Fe5PO8 (C2)

The starting structure is that of Co5SbO8 (R-3m), with Co replaced by Fe, and Sb replaced by P.

VASP relaxed the atoms and the lattice in PBE+U, with PBE PAW potentials (O, P, Fe_pv), a 520 eV cutoff, Gaussian smearing of 0.05 eV, U = 5.3 eV on Fe d and 5×5×3 k-points along the computed cell's own vectors. r2SCAN was run once at that geometry, with no U, from the same starting spins. The spins are collinear and spin–orbit coupling is left out, so no moment has an orbital part. An atom's moment is the part within a sphere round it, so the atoms' moments needn't add up to the cell's. In a test, such moments on V to Ni lay typically 0.2 to 0.4 μB from measured ordered moments. In a test, a search of spin orders like the one below ended with antiparallel spins for three in four known antiferromagnets, and with parallel ones for seven in eight ferromagnets.

Computing times, on virtual CPUs of a shared Intel Xeon server
Method | k-points | Work | Runs | Total CPU time
PBE+U (VASP) | 5×5×3 | 1 cell of 28 atoms, relaxed | 19 | 50 h
r2SCAN (VASP) | 5×5×3 | 1 cell of 28 atoms, fixed geometry | 1 | 3.7 h
A total includes any relaxation, mostly from another method's geometry, and further runs for band edges, spin states, other properties or references, whose cells and meshes can differ.

The relaxed crystal lies within 0.1 Å of the higher symmetry R-3m. In a test of crystals so near a higher symmetry, about one in twenty had stopped over 1 meV per atom short of its minimum. The PBE+U formation energy is against the pure elements, each relaxed by the same method but with no U on Fe. It includes the fitted corrections of Wang et al. (2021) that the Materials Project uses: −0.687 eV for each O and −2.256 eV for each Fe. In a test on known compounds, such values lay typically 0.05 eV per atom from measured enthalpies, and over 0.18 in one case of ten. It doesn't show whether the crystal is stable against other compounds.

The crystal is monoclinic (C2). Its 28-atom cell in fractional coordinates:
a, b, c = 5.908, 6.095, 10.177 Å; α, β, γ = 106.25°, 90°, 118.99°
O 0.1027 0.2022 0.8943
O 0.8141 0.2065 0.6044
O 0.3924 0.2048 0.6053
O 0.857 0.7077 0.622
O 0.6493 0.2923 0.878
O 0.6876 0.7952 0.8947
O 0.1076 0.7935 0.8956
O 0.4004 0.7978 0.6057
O 0.6027 0.2022 0.3943
O 0.3141 0.2065 0.1044
O 0.8924 0.2048 0.1053
O 0.357 0.7077 0.122
O 0.1493 0.2923 0.378
O 0.1876 0.7952 0.3947
O 0.6076 0.7935 0.3956
O 0.9004 0.7978 0.1057
P 0.0011 0 0
P 0.5011 0 0.5
Fe 0.0431 0.0935 0.6807
Fe 0.7455 0.5 0.75
Fe 0.5009 0.5023 0.9987
Fe 0.9986 0.4977 0.0013
Fe 0.4497 0.9065 0.8193
Fe 0.5431 0.0935 0.1807
Fe 0.2455 0.5 0.25
Fe 0.0009 0.5023 0.4987
Fe 0.4986 0.4977 0.5013
Fe 0.9497 0.9065 0.3193

Spin moments in μB, in the same order of atoms:
PBE+U: 0.03 0.00 0.04 0.08 0.08 0.04 0.00 0.03 −0.03 0.00 −0.04 −0.08 −0.08 −0.04 0.00 −0.03 0.00 0.00 3.86 −3.53 3.69 −3.69 3.86 −3.86 3.54 −3.69 3.69 −3.86
r2SCAN: 0.05 −0.03 0.06 0.01 0.01 0.06 −0.03 0.05 −0.05 0.03 −0.06 −0.01 −0.01 −0.06 0.03 −0.05 0.00 0.00 3.69 −3.63 3.69 −3.69 3.69 −3.68 3.63 −3.69 3.69 −3.68

Net spin moment of the 28-atom cell: PBE+U gives 0.00 μB, r2SCAN gives 0.02 μB
Formation energy: PBE+U gives −1.724 eV/atom
Volume: PBE+U gives 10.85 Å³ per atom

In PBE+U the state given has antiparallel spins that cancel, and a gap at the computed k-points. Its spins started with sizes of 5 μB on Fe. The cell was doubled to hold this order. The crystal was first relaxed from a start with parallel spins, and two other patterns of signs were then tried at that geometry. The lower lay 86 meV per atom of Fe below the first state, so it was relaxed in its turn and is the one given. The first had parallel spins, with a net moment of 42.00 μB for this cell. An order that wasn't tried may lie lower. The relaxation kept the symmetry of the atoms and their starting spins. Any distortions of under 0.02 Å were then averaged out. The crystal started in the space group R-3m and ended in C2. That change may belong to this one state at 0 K, and need not be seen in a sample.